Relaxed structures: InAu7O4

Biaxial strain was applied to InAu7O4 in the (100) plane. Positive strain is tensile. Indices refer to the conventional cell of the ordered crystal (C2/m). The atoms and the rest of the lattice relaxed, so that the only stress is the imposed one.

InAu7O4 (C2/m), relaxed in PBE (GPAW) (doubtful):
{"group": "C2/m", "cell": {"a": 7.235, "b": 6.605, "c": 9.967, "beta": 100.12}, "sites": [["Au", "2a", 0, 0, 0], ["Au", "2b", 0, 0.5, 0], ["Au", "2d", 0, 0.5, 0.5], ["Au", "8j", 0.2331, 0.2535, 0.7636], ["In", "2c", 0, 0, 0.5], ["O", "4i", 0.2257, 0, 0.8885], ["O", "4i", 0.2493, 0.5, 0.638]]}

InAu7O4 (C2/m), relaxed in TPSS (VASP):
{"group": "C2/m", "cell": {"a": 7.122, "b": 6.458, "c": 9.914, "beta": 101.31}, "sites": [["Au", "2a", 0, 0, 0], ["Au", "2b", 0, 0.5, 0], ["Au", "2d", 0, 0.5, 0.5], ["Au", "8j", 0.2343, 0.2534, 0.7637], ["In", "2c", 0, 0, 0.5], ["O", "4i", 0.222, 0, 0.8892], ["O", "4i", 0.2453, 0, 0.362]]}

InAu7O4 (C2/m), +1% biaxial strain in the (100) plane, relaxed in PBE (GPAW) (doubtful):
{"group": "C2/m", "cell": {"a": 7.108, "b": 6.672, "c": 10.064, "beta": 99.97}, "sites": [["Au", "2a", 0, 0, 0], ["Au", "2b", 0, 0.5, 0], ["Au", "2d", 0, 0.5, 0.5], ["Au", "8j", 0.2316, 0.2538, 0.7638], ["In", "2c", 0, 0, 0.5], ["O", "4i", 0.2246, 0, 0.8855], ["O", "4i", 0.2484, 0.5, 0.6413]]}

InAu7O4 (C2/m), +1% biaxial strain in the (100) plane, relaxed in TPSS (VASP):
{"group": "C2/m", "cell": {"a": 6.99, "b": 6.524, "c": 10.011, "beta": 101.13}, "sites": [["Au", "2a", 0, 0, 0], ["Au", "2b", 0, 0.5, 0], ["Au", "2d", 0, 0.5, 0.5], ["Au", "8j", 0.2329, 0.2537, 0.7639], ["In", "2c", 0, 0, 0.5], ["O", "4i", 0.2207, 0, 0.8859], ["O", "4i", 0.2461, 0, 0.3586]]}

InAu7O4 (C2/m), +2% biaxial strain in the (100) plane, relaxed in PBE (GPAW) (doubtful):
{"group": "C2/m", "cell": {"a": 6.979, "b": 6.738, "c": 10.159, "beta": 99.78}, "sites": [["Au", "2a", 0, 0, 0], ["Au", "2b", 0, 0.5, 0], ["Au", "2d", 0, 0.5, 0.5], ["Au", "8j", 0.2299, 0.2542, 0.7639], ["In", "2c", 0, 0, 0.5], ["O", "4i", 0.2235, 0, 0.8825], ["O", "4i", 0.2471, 0.5, 0.6443]]}

InAu7O4 (C2/m), +2% biaxial strain in the (100) plane, relaxed in TPSS (VASP):
{"group": "C2/m", "cell": {"a": 6.857, "b": 6.588, "c": 10.105, "beta": 100.81}, "sites": [["Au", "2a", 0, 0, 0], ["Au", "2b", 0, 0.5, 0], ["Au", "2d", 0, 0.5, 0.5], ["Au", "8j", 0.2314, 0.2541, 0.7641], ["In", "2c", 0, 0, 0.5], ["O", "4i", 0.2198, 0, 0.8827], ["O", "4i", 0.2474, 0, 0.3555]]}

InAu7O4 (C2/m), +3% biaxial strain in the (100) plane, relaxed in PBE (GPAW) (doubtful):
{"group": "C2/m", "cell": {"a": 6.845, "b": 6.804, "c": 10.26, "beta": 99.56}, "sites": [["Au", "2a", 0, 0, 0], ["Au", "2b", 0, 0.5, 0], ["Au", "2d", 0, 0.5, 0.5], ["Au", "8j", 0.2281, 0.2545, 0.7641], ["In", "2c", 0, 0, 0.5], ["O", "4i", 0.2225, 0, 0.8795], ["O", "4i", 0.2455, 0.5, 0.6473]]}

InAu7O4 (C2/m), +3% biaxial strain in the (100) plane, relaxed in TPSS (VASP):
{"group": "C2/m", "cell": {"a": 6.719, "b": 6.653, "c": 10.204, "beta": 100.45}, "sites": [["Au", "2a", 0, 0, 0], ["Au", "2b", 0, 0.5, 0], ["Au", "2d", 0, 0.5, 0.5], ["Au", "8j", 0.2295, 0.2544, 0.7642], ["In", "2c", 0, 0, 0.5], ["O", "4i", 0.2191, 0, 0.8797], ["O", "4i", 0.2494, 0, 0.3526]]}

InAu7O4 (C2/m), +3% biaxial strain in the (100) plane, other dimensions held, relaxed in PBE (GPAW) (doubtful):
{"group": "C2/m", "cell": {"a": 7.241, "b": 6.804, "c": 10.264, "beta": 100.33}, "sites": [["Au", "2a", 0, 0, 0], ["Au", "2b", 0, 0.5, 0], ["Au", "2d", 0, 0.5, 0.5], ["Au", "8j", 0.2244, 0.2546, 0.7685], ["In", "2c", 0, 0, 0.5], ["O", "4i", 0.2247, 0, 0.8868], ["O", "4i", 0.235, 0.5, 0.6488]]}

InAu7O4 (C2/m), +3% biaxial strain in the (100) plane, other dimensions held, relaxed in TPSS (VASP):
{"group": "C2/m", "cell": {"a": 7.128, "b": 6.653, "c": 10.211, "beta": 101.52}, "sites": [["Au", "2a", 0, 0, 0], ["Au", "2b", 0, 0.5, 0], ["Au", "2d", 0, 0.5, 0.5], ["Au", "8j", 0.2268, 0.2548, 0.7688], ["In", "2c", 0, 0, 0.5], ["O", "4i", 0.2215, 0, 0.8874], ["O", "4i", 0.241, 0.5, 0.6485]]}
